Crystal record: U2NBiTe2 (P-4m2)

The starting structure is that of UBiTe (P4/nmm), with half of the Bi replaced by N in one ordered arrangement.

We optimised the atoms and lattice with plane-wave PBEsol in our DFT code, keeping the symmetry. We then ran PBEsol+SOC (VASP) on the result.

Computing times, on virtual CPUs of a shared AMD EPYC server
Method | k-points | One run
PBEsol (our DFT code) | 9×9×4 | 2.5 min on 1 CPU
PBEsol+SOC (VASP) | 9×9×4 | not given
r2SCAN (VASP) | 9×9×4 | not given
One run is the wall time to compute the 6-atom cell from scratch, at fixed geometry with those k-points, plus any analysis of its bands, orbitals and charges, which differs between methods.

A machine-learned potential finds that this structure, once disturbed, distorts and gains at least 488 meV per atom. In compounds of U, Np and Pu the orbital moment opposes the spin and is usually the larger, so a spin moment doesn't compare with a measured moment. Several 5f metals to which DFT gives moments, such as δ-Pu and UAl2, really have no magnetic order. Spin-orbit coupling is strong in a 5f shell, and a method leaves it out unless its name or settings say otherwise. Spin-orbit coupling splits 5f bands by about 1 eV, so the gaps, masses and densities of states of a method without it are rough. PBEsol: Without a Hubbard U, the 5f levels lie too near the Fermi level, and PBEsol's volumes for magnetic 5f compounds are typically 4 to 5% below the measured ones. PBEsol+SOC: Without a Hubbard U, the 5f levels lie too near the Fermi level. The density of states is a broadened average over interpolated bands, and can be 20% or more from the value at the Fermi level itself. Bulk U2NBiTe2 was computed with parallel spins. At its relaxed geometry under PBEsol, the lower of two antiparallel starts ends within 15 meV per magnetic atom, so the true order is left open.

Property | Method and value
Formation energy (eV/atom) | PBEsol gives 0.099
Spin moment per atom (μB) | PBEsol gives 0.80, PBEsol+SOC gives 0.67
Volume per atom (Å³) | PBEsol gives 23.75
Density of states at E_F (states/eV per atom) | PBEsol gives 2.44, PBEsol+SOC gives 1.94

It has no band gap in PBEsol, and the states at the Fermi level are mainly U f. r2SCAN in the program VASP disagrees on the formation energy, giving −0.341 eV/atom. rVV10 in our DFT code disagrees on the formation energy, giving −0.100 eV/atom. The hybrid HSE06 in the program VASP has no result, as it failed a test of convergence. The machine-learned potential SevenNet-0 has no result, as it relaxes the crystal to another structure.

In PBEsol it is unstable against its elements.

Tetragonal, P-4m2 (No. 115), with a = 3.984 Å, c = 8.982 Å
N 1a (0, 0, 0)
Te 2g (0, 1/2, 0.377)
Bi 1b (1/2, 1/2, 0)
U 2g (1/2, 0, 0.250)